Relaxed structures: Ca3PCl3

In Ca3PCl3, one P atom in 4 was replaced by S or Se. All runs used one cell of 28 atoms, in which the atoms and the lattice relaxed.

S substituting for P in Ca3PCl3 (Pm-3m), 1 in 4, relaxed in PBEsol (VASP):
{"group": "Im-3m", "cell": {"a": 11.202}, "sites": [["Ca", "12d", 0, 0.25, 0.5], ["Ca", "12e", 0, 0, 0.2533], ["Cl", "24h", 0, 0.2479, 0.2479], ["P", "6b", 0, 0, 0.5], ["S", "2a", 0, 0, 0]]}

Se substituting for P in Ca3PCl3 (Pm-3m), 1 in 4, relaxed in PBEsol (VASP):
{"group": "Im-3m", "cell": {"a": 11.248}, "sites": [["Ca", "12d", 0, 0.25, 0.5], ["Ca", "12e", 0, 0, 0.2569], ["Cl", "24h", 0, 0.2484, 0.2484], ["P", "6b", 0, 0, 0.5], ["Se", "2a", 0, 0, 0]]}

Se substituting for P in Ca3PCl3 (Pm-3m), 1 in 4, relaxed in LAK (VASP):
{"group": "Im-3m", "cell": {"a": 11.41}, "sites": [["Ca", "12d", 0, 0.25, 0.5], ["Ca", "12e", 0, 0, 0.2577], ["Cl", "24h", 0, 0.2483, 0.2483], ["P", "6b", 0, 0, 0.5], ["Se", "2a", 0, 0, 0]]}
